Relaxed structures: Zr2Pt3S2Se8

In Zr2Pt3S2Se8, one S atom in 6 was replaced by P, Cl or Br. All runs used one cell of 45 atoms, in which the atoms and the lattice relaxed.

P substituting for S in Zr2Pt3S2Se8 (P-3m1), 1 in 6, relaxed in PBE+D3(BJ) (VASP):
{"group": "P31m", "cell": {"a": 6.447, "c": 26.529}, "sites": [["P", "1a", 0, 0, 0.8548], ["Pt", "3c", 0, 0.6667, 0.4104], ["Pt", "3c", 0, 0.6667, 0.9956], ["Pt", "3c", 0, 0.6668, 0.5946], ["S", "2b", "1/3", "2/3", 0.8516], ["S", "3c", 0, 0.3332, 0.147], ["Se", "1a", 0, 0, 0.0451], ["Se", "1a", 0, 0, 0.2615], ["Se", "1a", 0, 0, 0.4592], ["Se", "1a", 0, 0, 0.6442], ["Se", "2b", "1/3", "2/3", 0.0447], ["Se", "2b", "1/3", "2/3", 0.2615], ["Se", "2b", "1/3", "2/3", 0.4591], ["Se", "2b", "1/3", "2/3", 0.644], ["Se", "3c", 0, 0.3313, 0.9465], ["Se", "3c", 0, 0.3333, 0.3609], ["Se", "3c", 0, 0.3333, 0.5457], ["Se", "3c", 0, 0.3343, 0.7376], ["Zr", "3c", 0, 0.6666, 0.1995], ["Zr", "3c", 0, 0.6726, 0.8001]]}

Cl substituting for S in Zr2Pt3S2Se8 (P-3m1), 1 in 6, relaxed in PBE+D3(BJ) (VASP):
{"group": "P31m", "cell": {"a": 6.434, "c": 27.105}, "sites": [["Cl", "1a", 0, 0, 0.1481], ["Pt", "3c", 0, 0.3333, 0.9981], ["Pt", "3c", 0, 0.3333, 0.5919], ["Pt", "3c", 0, 0.3334, 0.4099], ["S", "2b", "1/3", "2/3", 0.1487], ["S", "3c", 0, 0.6667, 0.8501], ["Se", "1a", 0, 0, 0.3614], ["Se", "1a", 0, 0, 0.544], ["Se", "1a", 0, 0, 0.7376], ["Se", "1a", 0, 0, 0.9499], ["Se", "2b", "1/3", "2/3", 0.3612], ["Se", "2b", "1/3", "2/3", 0.544], ["Se", "2b", "1/3", "2/3", 0.7376], ["Se", "2b", "1/3", "2/3", 0.9498], ["Se", "3c", 0, 0.6663, 0.0464], ["Se", "3c", 0, 0.6667, 0.6405], ["Se", "3c", 0, 0.6667, 0.4579], ["Se", "3c", 0, 0.675, 0.2625], ["Zr", "3c", 0, 0.3333, 0.7984], ["Zr", "3c", 0, 0.3537, 0.2031]]}

Br substituting for S in Zr2Pt3S2Se8 (P-3m1), 1 in 6, relaxed in PBE+D3(BJ) (VASP):
{"group": "P31m", "cell": {"a": 6.44, "c": 27.184}, "sites": [["Br", "1a", 0, 0, 0.1436], ["Pt", "3c", 0, 0.333, 0.9966], ["Pt", "3c", 0, 0.3333, 0.592], ["Pt", "3c", 0, 0.3334, 0.4108], ["S", "2b", "1/3", "2/3", 0.1508], ["S", "3c", 0, 0.6667, 0.8492], ["Se", "1a", 0, 0, 0.3626], ["Se", "1a", 0, 0, 0.5443], ["Se", "1a", 0, 0, 0.7371], ["Se", "1a", 0, 0, 0.9485], ["Se", "2b", "1/3", "2/3", 0.3623], ["Se", "2b", "1/3", "2/3", 0.5443], ["Se", "2b", "1/3", "2/3", 0.7371], ["Se", "2b", "1/3", "2/3", 0.9486], ["Se", "3c", 0, 0.6649, 0.0447], ["Se", "3c", 0, 0.6667, 0.6404], ["Se", "3c", 0, 0.6667, 0.4586], ["Se", "3c", 0, 0.6769, 0.2642], ["Zr", "3c", 0, 0.3334, 0.7976], ["Zr", "3c", 0, 0.3556, 0.2051]]}
